Relaxed structures: HfTiO4

In HfTiO4, one Ti atom in 4 was replaced by V, Zr or Nb. All runs used one cell of 24 atoms, in which the atoms and the lattice relaxed.

HfTiO4 (P-421m), relaxed in LDA (VASP):
{"group": "P-42_1m", "cell": {"a": 4.666, "c": 6.112}, "sites": [["Hf", "2c", 0, 0.5, 0.3713], ["O", "4e", 0.191, 0.691, 0.6369], ["O", "4e", 0.1995, 0.6995, 0.1123], ["Ti", "2c", 0, 0.5, 0.8806]]}

V substituting for Ti in HfTiO4 (P-421m), 1 in 4, spin-polarized, relaxed in LDA (VASP):
24
Lattice="-4.659 4.659 0 -4.6557 -4.6557 0 4.6574 -0.0017 6.0898" pbc="T T T"
O -1.405 -0.922 0.646
O -3.252 0.924 0.646
O -3.254 -3.729 0.693
Ti -4.657 -2.327 0.718
O -6.059 -0.925 0.693
Ti -4.658 2.33 0.718
O -3.766 -1.437 2.209
O -5.548 1.441 2.213
O -0.891 1.438 2.209
O -3.769 3.22 2.213
Hf -6.986 0.003 2.28
Hf -2.329 0.001 2.25
Hf 0.001 -2.329 3.828
Hf -0.001 2.329 3.828
O -1.439 -0.888 3.87
O -3.218 0.89 3.87
O 1.443 0.885 3.916
O -1.445 3.773 3.916
O -0.942 -3.271 5.406
O -3.726 -1.396 5.403
O 0.943 -1.386 5.406
Ti -2.329 0.001 5.366
V 2.329 -0.001 5.374
O -0.932 1.398 5.403

Zr substituting for Ti in HfTiO4 (P-421m), 1 in 4, relaxed in LDA (VASP):
24
Lattice="-4.6963 4.6963 0 -4.7052 -4.7052 0 4.7008 0.0044 6.1856" pbc="T T T"
O -3.291 -3.767 0.665
O -6.115 -0.943 0.665
Ti -4.703 -2.355 0.755
O -1.386 -0.967 0.818
O -3.315 0.962 0.818
Ti -4.699 2.346 0.756
O -3.804 -1.456 2.241
Hf -7.051 -0.007 2.238
O -0.897 1.451 2.241
O -5.6 1.444 2.257
O -3.797 3.247 2.257
Hf -2.35 -0.002 2.355
O 1.435 0.918 3.824
O -1.43 3.783 3.824
Hf -0.002 -2.35 3.868
Hf 0.002 2.35 3.877
O -1.451 -0.901 3.966
O -3.249 0.897 3.966
Ti -2.35 -0.002 5.446
Zr 2.35 0.002 5.442
O -0.899 -3.247 5.49
O 0.894 -1.454 5.49
O -3.775 -1.427 5.484
O -0.926 1.423 5.484

Nb substituting for Ti in HfTiO4 (P-421m), 1 in 4, spin-polarized, relaxed in LDA (VASP):
24
Lattice="-4.7005 4.7005 0 -4.6854 -4.6854 0 4.6929 -0.0076 6.1505" pbc="T T T"
O -3.277 -3.751 0.683
O -6.101 -0.927 0.683
O -1.41 -0.932 0.723
O -3.282 0.94 0.723
Ti -4.697 2.354 0.729
Ti -4.689 -2.339 0.762
O -3.79 -1.439 2.241
Hf -7.039 0.011 2.23
O -0.903 1.447 2.241
O -5.595 1.456 2.245
O -3.799 3.252 2.245
Hf -2.346 0.004 2.349
Hf 0.004 -2.346 3.84
O -1.44 -0.902 3.921
O -3.252 0.91 3.921
O 1.443 0.899 3.879
Hf -0.004 2.346 3.865
O -1.451 3.794 3.879
O -0.927 -3.277 5.448
O 0.934 -1.416 5.448
Ti -2.346 0.004 5.424
Nb 2.346 -0.004 5.426
O -3.764 -1.414 5.451
O -0.929 1.421 5.451
